Tetragonal VPd2Pt2 from first principles

This crystal was modelled from VPt4 (I4/m) by making a 2 + 2 superlattice of Pt and Pd (001) planes.

VASP relaxed the cell in r2SCAN, with PBE PAW potentials (V_sv, Pd, Pt), a 500 eV cutoff, Gaussian smearing of 0.1 eV. A copy was also relaxed with the machine-learned potential PET-OMat-S.

Computing times, on virtual CPUs of a shared Intel Xeon server
Method | k-points | One run
r2SCAN (VASP) | 6×6×5 | not given
r2SCAN (GPAW) | 6×6×5 | 45 min on 8 CPUs
MS-B86bl (VASP) | 6×6×5 | not given
PET-OMat-S | n/a | under 1 s on 1 CPU
One run is the wall time to compute the 20-atom cell from scratch, at fixed geometry with those k-points, plus any analysis of its bands, orbitals and charges, which differs between methods.

The density of states is a broadened average over interpolated bands, and can be 20% or more from the value at the Fermi level itself.

The crystal is tetragonal (P4/n). Its primitive cell in POSCAR format:
VPd2Pt2
1.0
0 -6.1799 0
-6.1799 0 0
0 0 -7.6749
V Pd Pt
4 8 8
Direct
0 0 0.0097
0 0 0.4911
0.5 0.5 0.2589
0.5 0.5 0.7403
0.3993 0.2064 0.9983
0.8993 0.7064 0.7517
0.6007 0.7936 0.9983
0.1007 0.2936 0.7517
0.2064 0.6007 0.9983
0.7064 0.1007 0.7517
0.7936 0.3993 0.9983
0.2936 0.8993 0.7517
0.3984 0.2045 0.502
0.8984 0.7045 0.248
0.6016 0.7955 0.502
0.1016 0.2955 0.248
0.2045 0.6016 0.502
0.7045 0.1016 0.248
0.7955 0.3984 0.502
0.2955 0.8984 0.248

Method | Formation energy (eV/atom) | Volume per atom (Å³) | Bulk modulus (GPa) | Density of states within 0.4 eV of E_F (states/eV per atom)
r2SCAN | −0.319 | 14.66 | n/a | 1.03
PET-OMat-S | −0.322 | 14.93 | 199 | n/a

It has no band gap in r2SCAN, and the states at the Fermi level are mainly Pt d, Pd d and V d.

At 0 K, PET-OMat-S finds no imaginary vibration in a supercell of 80 atoms.